Relaxed structures: InS

A uniaxial stress strained InS along [001]. Positive strain is tensile. The atoms and the rest of the lattice relaxed, so that the only stress is the imposed one.

InS (I4/mcm), unstable to distortion according to a learned potential, relaxed in PBE (Quantum ESPRESSO):
{"group": "I4/mcm", "cell": {"a": 7.941, "c": 6.672}, "sites": [["In", "4a", 0, 0, 0.25], ["In", "4b", 0, 0.5, 0.25], ["S", "8h", 0.1674, 0.3326, 0.5]]}

InS (I4/mcm), -0.75% uniaxial strain along [001], relaxed in PBE (Quantum ESPRESSO):
{"group": "I4/mcm", "cell": {"a": 7.956, "c": 6.622}, "sites": [["In", "4a", 0, 0, 0.25], ["In", "4b", 0, 0.5, 0.25], ["S", "8h", 0.1677, 0.3323, 0.5]]}

InS (I4/mcm), +0.75% uniaxial strain along [001], relaxed in PBE (Quantum ESPRESSO):
{"group": "I4/mcm", "cell": {"a": 7.927, "c": 6.722}, "sites": [["In", "4a", 0, 0, 0.25], ["In", "4b", 0, 0.5, 0.25], ["S", "8h", 0.1671, 0.3329, 0.5]]}

InS (I4/mcm), +1.5% uniaxial strain along [001], relaxed in PBE (Quantum ESPRESSO):
{"group": "I4/mcm", "cell": {"a": 7.913, "c": 6.772}, "sites": [["In", "4a", 0, 0, 0.25], ["In", "4b", 0, 0.5, 0.25], ["S", "8h", 0.1667, 0.3333, 0.5]]}

InS (I4/mcm), +1.5% uniaxial strain along [001], other dimensions held, relaxed in PBE (Quantum ESPRESSO):
{"group": "I4/mcm", "cell": {"a": 7.941, "c": 6.772}, "sites": [["In", "4a", 0, 0, 0.25], ["In", "4b", 0, 0.5, 0.25], ["S", "8h", 0.1662, 0.3338, 0.5]]}
